Relaxed structures: Hf3V2Se10

Biaxial strain was applied to Hf3V2Se10 in the (0001) plane. Positive strain is tensile. The atoms and the rest of the lattice relaxed, so that the only stress is the imposed one.

Hf3V2Se10 (P-3m1), -3% biaxial strain in the (0001) plane, spin-polarized, relaxed in PBE+D3(BJ) (VASP):
{"group": "P-3m1", "cell": {"a": 3.487, "c": 30.089}, "sites": [["Hf", "1a", 0, 0, 0], ["Hf", "2c", 0, 0, 0.397], ["Se", "2d", "1/3", "2/3", 0.0561], ["Se", "2d", "1/3", "2/3", 0.2482], ["Se", "2d", "1/3", "2/3", 0.453], ["Se", "2d", "1/3", "2/3", 0.6592], ["Se", "2d", "1/3", "2/3", 0.8514], ["V", "2c", 0, 0, 0.1984]]}

Hf3V2Se10 (P-3m1), -1.5% biaxial strain in the (0001) plane, spin-polarized, relaxed in PBE+D3(BJ) (VASP):
{"group": "P-3m1", "cell": {"a": 3.541, "c": 29.795}, "sites": [["Hf", "1a", 0, 0, 0], ["Hf", "2c", 0, 0, 0.3966], ["Se", "2d", "1/3", "2/3", 0.0558], ["Se", "2d", "1/3", "2/3", 0.2477], ["Se", "2d", "1/3", "2/3", 0.4523], ["Se", "2d", "1/3", "2/3", 0.6592], ["Se", "2d", "1/3", "2/3", 0.8512], ["V", "2c", 0, 0, 0.1983]]}

Hf3V2Se10 (P-3m1), +1.5% biaxial strain in the (0001) plane, spin-polarized, relaxed in PBE+D3(BJ) (VASP):
{"group": "P-3m1", "cell": {"a": 3.649, "c": 29.356}, "sites": [["Hf", "1a", 0, 0, 0], ["Hf", "2c", 0, 0, 0.3962], ["Se", "2d", "1/3", "2/3", 0.055], ["Se", "2d", "1/3", "2/3", 0.2466], ["Se", "2d", "1/3", "2/3", 0.4511], ["Se", "2d", "1/3", "2/3", 0.6588], ["Se", "2d", "1/3", "2/3", 0.8505], ["V", "2c", 0, 0, 0.1981]]}

Hf3V2Se10 (P-3m1), +3% biaxial strain in the (0001) plane, spin-polarized, relaxed in PBE+D3(BJ) (VASP):
{"group": "P-3m1", "cell": {"a": 3.703, "c": 29.144}, "sites": [["Hf", "1a", 0, 0, 0], ["Hf", "2c", 0, 0, 0.396], ["Se", "2d", "1/3", "2/3", 0.0546], ["Se", "2d", "1/3", "2/3", 0.2459], ["Se", "2d", "1/3", "2/3", 0.4505], ["Se", "2d", "1/3", "2/3", 0.6586], ["Se", "2d", "1/3", "2/3", 0.8502], ["V", "2c", 0, 0, 0.198]]}

Hf3V2Se10 (P-3m1), +3% biaxial strain in the (0001) plane, other dimensions held, spin-polarized, relaxed in PBE+D3(BJ) (VASP):
{"group": "P-3m1", "cell": {"a": 3.703, "c": 29.553}, "sites": [["Hf", "1a", 0, 0, 0], ["Hf", "2c", 0, 0, 0.3959], ["Se", "2d", "1/3", "2/3", 0.0539], ["Se", "2d", "1/3", "2/3", 0.2454], ["Se", "2d", "1/3", "2/3", 0.4498], ["Se", "2d", "1/3", "2/3", 0.658], ["Se", "2d", "1/3", "2/3", 0.8498], ["V", "2c", 0, 0, 0.1979]]}
